Relaxed structures: Mg4CuO5

Biaxial strain was applied to Mg4CuO5 in the (001) plane. Positive strain is tensile. The atoms and the rest of the lattice relaxed, so that the only stress is the imposed one.

Mg4CuO5 (I4/mmm), -2% biaxial strain in the (001) plane, relaxed in PBEsol (VASP):
{"group": "I4/mmm", "cell": {"a": 2.913, "c": 21.394}, "sites": [["Cu", "2a", 0, 0, 0], ["Mg", "4e", 0, 0, 0.2003], ["Mg", "4e", 0, 0, 0.401], ["O", "2b", 0, 0, 0.5], ["O", "4e", 0, 0, 0.1009], ["O", "4e", 0, 0, 0.3]]}

Mg4CuO5 (I4/mmm), -1% biaxial strain in the (001) plane, relaxed in PBEsol (VASP):
{"group": "I4/mmm", "cell": {"a": 2.943, "c": 21.202}, "sites": [["Cu", "2a", 0, 0, 0], ["Mg", "4e", 0, 0, 0.2002], ["Mg", "4e", 0, 0, 0.4014], ["O", "2b", 0, 0, 0.5], ["O", "4e", 0, 0, 0.1005], ["O", "4e", 0, 0, 0.3002]]}

Mg4CuO5 (I4/mmm), +1% biaxial strain in the (001) plane, relaxed in PBEsol (VASP):
{"group": "I4/mmm", "cell": {"a": 3.003, "c": 20.87}, "sites": [["Cu", "2a", 0, 0, 0], ["Mg", "4e", 0, 0, 0.2], ["Mg", "4e", 0, 0, 0.4018], ["O", "2b", 0, 0, 0.5], ["O", "4e", 0, 0, 0.1], ["O", "4e", 0, 0, 0.3004]]}

Mg4CuO5 (I4/mmm), +2% biaxial strain in the (001) plane, relaxed in PBEsol (VASP):
{"group": "I4/mmm", "cell": {"a": 3.032, "c": 20.723}, "sites": [["Cu", "2a", 0, 0, 0], ["Mg", "4e", 0, 0, 0.1999], ["Mg", "4e", 0, 0, 0.4019], ["O", "2b", 0, 0, 0.5], ["O", "4e", 0, 0, 0.0998], ["O", "4e", 0, 0, 0.3004]]}

Mg4CuO5 (I4/mmm), +2% biaxial strain in the (001) plane, other dimensions held, relaxed in PBEsol (VASP):
{"group": "I4/mmm", "cell": {"a": 3.032, "c": 21.028}, "sites": [["Cu", "2a", 0, 0, 0], ["Mg", "4e", 0, 0, 0.1999], ["Mg", "4e", 0, 0, 0.402], ["O", "2b", 0, 0, 0.5], ["O", "4e", 0, 0, 0.0998], ["O", "4e", 0, 0, 0.3004]]}
